Relaxed structures: LuAlHfO5

In LuAlHfO5 at 6 GPa, every Hf atom was replaced by Ti, Ge or Zr. Each began in the structure of LuAlHfO5, and the atoms and the lattice relaxed at 6 GPa within its symmetry.

LuAlHfO5 (Amm2), at 6 GPa, relaxed in AM05 (SIESTA):
{"group": "Amm2", "cell": {"a": 10.301, "b": 3.806, "c": 10.248}, "sites": [["Al", "4c", 0.3131, 0, 0.3625], ["Hf", "2a", 0, 0, 0.3143], ["Hf", "2b", 0.5, 0, 0.6829], ["Lu", "4c", 0.1963, 0, 0.6361], ["O", "2a", 0, 0, 0.739], ["O", "2b", 0.5, 0, 0.2589], ["O", "4c", 0.1391, 0, 0.4442], ["O", "4c", 0.1886, 0, 0.2131], ["O", "4c", 0.3338, 0, 0.8145], ["O", "4c", 0.3745, 0, 0.5321]]}

LuAlTiO5 (Amm2), at 6 GPa, relaxed in r2SCAN (VASP):
{"group": "Amm2", "cell": {"a": 9.937, "b": 3.77, "c": 10.065}, "sites": [["Al", "4c", 0.3224, 0, 0.356], ["Lu", "4c", 0.1913, 0, 0.6391], ["O", "2a", 0, 0, 0.7597], ["O", "2b", 0.5, 0, 0.2452], ["O", "4c", 0.1357, 0, 0.4421], ["O", "4c", 0.1892, 0, 0.2154], ["O", "4c", 0.3421, 0, 0.8138], ["O", "4c", 0.3772, 0, 0.5322], ["Ti", "2a", 0, 0, 0.3235], ["Ti", "2b", 0.5, 0, 0.6746]]}

LuAlTiO5 (Amm2), at 6 GPa, relaxed in PBEsol (VASP):
{"group": "Amm2", "cell": {"a": 9.893, "b": 3.76, "c": 10.056}, "sites": [["Al", "4c", 0.3217, 0, 0.3563], ["Lu", "4c", 0.1909, 0, 0.6387], ["O", "2a", 0, 0, 0.7599], ["O", "2b", 0.5, 0, 0.2455], ["O", "4c", 0.1357, 0, 0.4422], ["O", "4c", 0.1874, 0, 0.2146], ["O", "4c", 0.3414, 0, 0.8136], ["O", "4c", 0.3774, 0, 0.5331], ["Ti", "2a", 0, 0, 0.3225], ["Ti", "2b", 0.5, 0, 0.6751]]}

LuAlTiO5 (Amm2), at 6 GPa, relaxed in AM05 (SIESTA):
{"group": "Amm2", "cell": {"a": 9.906, "b": 3.77, "c": 10.077}, "sites": [["Al", "4c", 0.3216, 0, 0.356], ["Lu", "4c", 0.1907, 0, 0.639], ["O", "2a", 0, 0, 0.7602], ["O", "2b", 0.5, 0, 0.245], ["O", "4c", 0.1355, 0, 0.4426], ["O", "4c", 0.1863, 0, 0.2138], ["O", "4c", 0.3411, 0, 0.8133], ["O", "4c", 0.3773, 0, 0.5339], ["Ti", "2a", 0, 0, 0.3232], ["Ti", "2b", 0.5, 0, 0.6743]]}

LuAlGeO5 (Amm2), at 6 GPa, relaxed in r2SCAN (VASP):
{"group": "Amm2", "cell": {"a": 9.679, "b": 3.816, "c": 9.975}, "sites": [["Al", "4c", 0.3262, 0, 0.3661], ["Ge", "2a", 0, 0, 0.3208], ["Ge", "2b", 0.5, 0, 0.6813], ["Lu", "4c", 0.1819, 0, 0.6375], ["O", "2a", 0, 0, 0.785], ["O", "2b", 0.5, 0, 0.2471], ["O", "4c", 0.1465, 0, 0.4332], ["O", "4c", 0.1476, 0, 0.1961], ["O", "4c", 0.3457, 0, 0.8088], ["O", "4c", 0.3771, 0, 0.5413]]}

LuAlGeO5 (Amm2), at 6 GPa, relaxed in PBEsol (VASP):
{"group": "Amm2", "cell": {"a": 9.654, "b": 3.794, "c": 10.029}, "sites": [["Al", "4c", 0.3229, 0, 0.362], ["Ge", "2a", 0, 0, 0.3233], ["Ge", "2b", 0.5, 0, 0.6774], ["Lu", "4c", 0.1835, 0, 0.6377], ["O", "2a", 0, 0, 0.7803], ["O", "2b", 0.5, 0, 0.2428], ["O", "4c", 0.1433, 0, 0.4375], ["O", "4c", 0.1583, 0, 0.205], ["O", "4c", 0.3456, 0, 0.8075], ["O", "4c", 0.3757, 0, 0.5384]]}

LuAlGeO5 (Amm2), at 6 GPa, relaxed in AM05 (SIESTA):
{"group": "Amm2", "cell": {"a": 9.694, "b": 3.807, "c": 10.094}, "sites": [["Al", "4c", 0.322, 0, 0.3598], ["Ge", "2a", 0, 0, 0.3246], ["Ge", "2b", 0.5, 0, 0.6759], ["Lu", "4c", 0.1846, 0, 0.6383], ["O", "2a", 0, 0, 0.7754], ["O", "2b", 0.5, 0, 0.2432], ["O", "4c", 0.1422, 0, 0.4398], ["O", "4c", 0.1651, 0, 0.2081], ["O", "4c", 0.3449, 0, 0.8072], ["O", "4c", 0.3745, 0, 0.5373]]}

LuAlZrO5 (Amm2), at 6 GPa, relaxed in r2SCAN (VASP):
{"group": "Amm2", "cell": {"a": 10.377, "b": 3.817, "c": 10.255}, "sites": [["Al", "4c", 0.3135, 0, 0.362], ["Lu", "4c", 0.1972, 0, 0.6368], ["O", "2a", 0, 0, 0.735], ["O", "2b", 0.5, 0, 0.2615], ["O", "4c", 0.1404, 0, 0.4437], ["O", "4c", 0.193, 0, 0.2144], ["O", "4c", 0.3328, 0, 0.8163], ["O", "4c", 0.3737, 0, 0.5297], ["Zr", "2a", 0, 0, 0.3152], ["Zr", "2b", 0.5, 0, 0.6825]]}

LuAlZrO5 (Amm2), at 6 GPa, relaxed in PBEsol (VASP):
{"group": "Amm2", "cell": {"a": 10.337, "b": 3.806, "c": 10.239}, "sites": [["Al", "4c", 0.3134, 0, 0.3621], ["Lu", "4c", 0.1969, 0, 0.6365], ["O", "2a", 0, 0, 0.7345], ["O", "2b", 0.5, 0, 0.2625], ["O", "4c", 0.1401, 0, 0.4439], ["O", "4c", 0.1919, 0, 0.2138], ["O", "4c", 0.3326, 0, 0.8159], ["O", "4c", 0.3741, 0, 0.5306], ["Zr", "2a", 0, 0, 0.3142], ["Zr", "2b", 0.5, 0, 0.6832]]}

LuAlZrO5 (Amm2), at 6 GPa, relaxed in AM05 (SIESTA):
{"group": "Amm2", "cell": {"a": 10.356, "b": 3.814, "c": 10.265}, "sites": [["Al", "4c", 0.3133, 0, 0.3619], ["Lu", "4c", 0.197, 0, 0.6364], ["O", "2a", 0, 0, 0.7347], ["O", "2b", 0.5, 0, 0.2628], ["O", "4c", 0.1396, 0, 0.4443], ["O", "4c", 0.1913, 0, 0.213], ["O", "4c", 0.3322, 0, 0.8154], ["O", "4c", 0.3741, 0, 0.5315], ["Zr", "2a", 0, 0, 0.3146], ["Zr", "2b", 0.5, 0, 0.683]]}
